Crystal record: IrRh3Ni12 (Imm2)

IrRh3Ni12 was built from IrAl3 (P63/mmc) by replacing 75% of the Ir by Rh in an ordered pattern, then replacing Al by Ni.

Method
We optimised the atoms and lattice with plane-wave r2SCAN in VASP, keeping the symmetry. For comparison we relaxed it with PBEsol (VASP).

Computing times, on virtual CPUs of a shared Intel Xeon server
Method | k-points | One run
r2SCAN (VASP) | 7×7×7 | 15 min on 16 CPUs
PBEsol (VASP) | 7×7×7 | 4.6 min on 16 CPUs
One run is the wall time to compute the 16-atom cell from scratch, at fixed geometry with those k-points, plus any analysis of its bands, orbitals and charges, which differs between methods.

A machine-learned potential finds that this structure, once disturbed, distorts and gains at least 257 meV per atom. r2SCAN tends to overstate a metal's moments. The density of states is a broadened average over interpolated bands, and can be 20% or more from the value at the Fermi level itself. The spins were started parallel, and another order may lie lower.

Properties
Formation energy (eV/atom): r2SCAN gives 0.298, PBEsol gives 0.356
Spin moment per atom (μB): r2SCAN gives 0.87, PBEsol gives 0.78
Volume per atom (Å³): r2SCAN gives 12.85, PBEsol gives 12.61
Density of states within 0.4 eV of E_F (states/eV per atom): r2SCAN gives 1.10, PBEsol gives 1.45

It has no band gap in r2SCAN, and the states at the Fermi level are mainly Ni d. The machine-learned potential SevenNet-0 has no result, as it relaxes the crystal to another structure.

Stability
In r2SCAN it is unstable against its elements.

Structure
The crystal is orthorhombic (Imm2). Its primitive cell in POSCAR format:
IrRh3Ni12
1.0
-2.0168 3.4931 0
-6.0493 -3.4926 0
4.033 -0.0003 7.2965
Ni Rh Ir
12 3 1
Direct
0.1227 0.1226 0.2454
0.6273 0.6272 0.2546
0.375 0.3737 0.75
0.875 0.8762 0.75
0.7929 0.1282 0.5857
0.2928 0.6244 0.5856
0.2076 0.8746 0.4153
0.7071 0.3735 0.4142
0.0429 0.7093 0.0858
0.5424 0.2093 0.0847
0.9571 0.2925 0.9143
0.4572 0.7888 0.9144
0.6254 0.9587 0.2508
0.1246 0.4579 0.2492
0.375 0.0416 0.75
0.875 0.5416 0.75